Relaxed structures: TlGaSeTe

Sheets with different numbers of (0001) layers were taken from layered TlGaSeTe, stacked as in the bulk. Indices refer to the conventional cell of the ordered crystal (R3m). Each sheet stands free in vacuum, and its atoms and in-plane lattice relaxed.

TlGaSeTe (R3m), relaxed in PBE+D3(BJ) (VASP):
{"group": "R3m", "cell": {"a": 4.097, "c": 24.806}, "sites": [["Ga", "3a", 0, 0, 0.0033], ["Se", "3a", 0, 0, 0.3775], ["Te", "3a", 0, 0, 0.1648], ["Tl", "3a", 0, 0, 0.8967]]}

A sheet of TlGaSeTe (R3m), 2 layers, relaxed in PBE+D3(BJ) (VASP):
8
Lattice="4.0777 0 0 -2.0389 3.5314 0 0 0 26.5461" pbc="T T F"
Te 0 0 6.441
Tl 0 2.354 8.082
Ga 0 2.354 10.723
Se 0 0 11.76
Te 0 2.354 14.801
Tl 2.039 1.177 16.423
Ga 2.039 1.177 19.064
Se 0 2.354 20.097
